Fe4Pd2PtNi (C2/m)

This crystal was derived from Fe4Co2PtNi (C2/m; itself made from NiFe by substitution) by replacing Co by Pd.

The geometry is from PBE (VASP, 500 eV cutoff) under symmetry constraints. Values from the machine-learned potential MACE-MPA-0 follow a separate relaxation.

Computing times, on virtual CPUs of a shared server
Method | k-points | One run
PBE (VASP) | 9×9×9 | 2.9 min on 16 CPUs
MACE-MPA-0 | n/a | under 1 s on 1 CPU
One run is the wall time to compute the 8-atom cell from scratch, at fixed geometry with those k-points, plus any analysis of its bands, orbitals and charges, which differs between methods.

The density of states is a broadened average over interpolated bands, and can be 20% or more from the value at the Fermi level itself. The spins were started parallel, and another order may lie lower.

The crystal is monoclinic (C2/m). Its primitive cell in fractional coordinates:
a, b, c = 5.311, 5.311, 4.597 Å; α, β, γ = 106.57°, 106.57°, 60.06°
Fe 0 0.5 0
Fe 0.2556 0.7444 0.5
Fe 0.5 0 0
Fe 0.7444 0.2556 0.5
Pd 0.7459 0.7459 0.4906
Pd 0.2541 0.2541 0.5094
Ni 0.5 0.5 0
Pt 0 0 0

Property | PBE | MACE-MPA-0
Formation energy (eV/atom) | −0.095 | −0.084
Spin moment per atom (μB) | 1.63 | n/a
Volume per atom (Å³) | 13.26 | 13.44
Bulk modulus (GPa) | n/a | 175
Density of states at E_F (states/eV per atom) | 0.66 | n/a

It has no band gap in PBE, and the states at the Fermi level are mainly Fe d.

At 0 K, MACE-MPA-0 finds no imaginary vibration in a supercell of 64 atoms.